Tetragonal LaTi2InC from first principles

LaTi2InC was derived from Ti3AlC (Pm-3m) by replacing 33.3% of the Ti by La in an ordered pattern, then replacing Al by In.

We optimised the atoms and lattice with plane-wave r2SCAN in our DFT code, keeping the symmetry. For comparison we relaxed it with the hybrid HSE06 (our DFT code), PBEsol (our DFT code) and the machine-learned potential PET-OMat-S.

Computing times, on virtual CPUs of a shared AMD EPYC server
Method | k-points | One run
r2SCAN (our DFT code) | 9×9×8 | 62 s on 1 CPU
PBEsol (our DFT code) | 9×9×8 | 45 s on 1 CPU
r2SCAN+SOC (VASP) | 9×9×8 | not given
r2SCAN (our DFT code, second run) | 9×9×8 | 33 s on 1 CPU
SCAN+rVV10 (VASP) | 9×9×8 | not given
HSE06 (our DFT code) | 7×7×7 | 57 s on 6 CPUs
PET-OMat-S | n/a | under 1 s on 1 CPU
PBEsol+DMFT (w2dynamics) | 10×10×8 | not given
One run is the wall time to compute the 5-atom cell from scratch, at fixed geometry with those k-points, plus any analysis of its bands, orbitals and charges, which differs between methods. DMFT's k-points and times are for primitive cells, which can have fewer atoms, and one run covers its bands and all the iterations of its loop.

A machine-learned potential finds that this structure, once disturbed, distorts and gains at least 38 meV per atom. r2SCAN tends to overstate a metal's moments. The formation energy's elemental references include diamond-cubic C. HSE06 tends to make a metal's bands too wide and its moments too large, so a GGA is often nearer to measurement. The density of states is a broadened average over interpolated bands, and can be 20% or more from the value at the Fermi level itself. The spins were started parallel, and another order may lie lower.

Property | r2SCAN | HSE06 | PBEsol | PET-OMat-S
Formation energy (eV/atom) | −0.283 | −0.275 | −0.202 | −0.206
Spin moment per atom (μB) | 0.34 | 0.45 | 0.12 | n/a
Volume per atom (Å³) | 20.08 | 20.31 | 19.16 | 19.90
Bulk modulus (GPa) | n/a | n/a | 103 | 95
Density of states at E_F (states/eV per atom) | 0.68 | 0.41 | 0.89 | n/a
Shear modulus (GPa) | n/a | n/a | 53 | 51

It has no band gap in r2SCAN, and the states at the Fermi level are mainly Ti d. It has none in HSE06 either. Dynamical mean-field theory (PBEsol+DMFT in w2dynamics; U = 3.7 eV and J = 0.57 eV on Ti d; no 4f states) describes the paramagnet at 600 K. Such results depend on U and J. The paramagnet is a Fermi liquid. It has a mass enhancement of 1.5 and no large unscreened d moment.

At 0 K, r2SCAN finds it unstable, with imaginary vibration at the zone centre (down to 66i cm⁻¹).

The crystal is tetragonal (P4/mmm). Its primitive cell in extended XYZ format, in Å:
5
Lattice="0 0 -4.4273 0 -4.4273 0 -5.1222 0 0" pbc="T T T"
C -2.561 -2.214 -2.214
In 0 0 0
La 0 -2.214 -2.214
Ti -2.561 0 -2.214
Ti -2.561 -2.214 0